Relaxed structures: Ga3AlAs4

Biaxial strain was applied to Ga3AlAs4 in the (001) plane. Positive strain is tensile. The atoms and the rest of the lattice relaxed, so that the only stress is the imposed one.

Ga3AlAs4 (P-4m2), relaxed in PBEsol (GPAW):
{"group": "P-4m2", "cell": {"a": 4.026, "c": 11.36}, "sites": [["Al", "1b", 0.5, 0.5, 0], ["As", "2g", 0, 0.5, 0.1243], ["As", "2g", 0, 0.5, 0.625], ["Ga", "1c", 0.5, 0.5, 0.5], ["Ga", "2e", 0, 0, 0.2499]]}

Ga3AlAs4 (P-4m2), -1% biaxial strain in the (001) plane, relaxed in PBEsol (GPAW):
{"group": "P-4m2", "cell": {"a": 3.985, "c": 11.468}, "sites": [["Al", "1b", 0.5, 0.5, 0], ["As", "2g", 0, 0.5, 0.1245], ["As", "2g", 0, 0.5, 0.625], ["Ga", "1c", 0.5, 0.5, 0.5], ["Ga", "2e", 0, 0, 0.25]]}

Ga3AlAs4 (P-4m2), +1% biaxial strain in the (001) plane, relaxed in PBEsol (GPAW):
{"group": "P-4m2", "cell": {"a": 4.066, "c": 11.25}, "sites": [["Al", "1b", 0.5, 0.5, 0], ["As", "2g", 0, 0.5, 0.1242], ["As", "2g", 0, 0.5, 0.625], ["Ga", "1c", 0.5, 0.5, 0.5], ["Ga", "2e", 0, 0, 0.2499]]}

Ga3AlAs4 (P-4m2), +2% biaxial strain in the (001) plane, relaxed in PBEsol (GPAW):
{"group": "P-4m2", "cell": {"a": 4.106, "c": 11.138}, "sites": [["Al", "1b", 0.5, 0.5, 0], ["As", "2g", 0, 0.5, 0.124], ["As", "2g", 0, 0.5, 0.6251], ["Ga", "1c", 0.5, 0.5, 0.5], ["Ga", "2e", 0, 0, 0.2498]]}

Ga3AlAs4 (P-4m2), +2% biaxial strain in the (001) plane, other dimensions held, relaxed in PBEsol (GPAW):
{"group": "P-4m2", "cell": {"a": 4.106, "c": 11.36}, "sites": [["Al", "1b", 0.5, 0.5, 0], ["As", "2g", 0, 0.5, 0.1242], ["As", "2g", 0, 0.5, 0.625], ["Ga", "1c", 0.5, 0.5, 0.5], ["Ga", "2e", 0, 0, 0.2498]]}
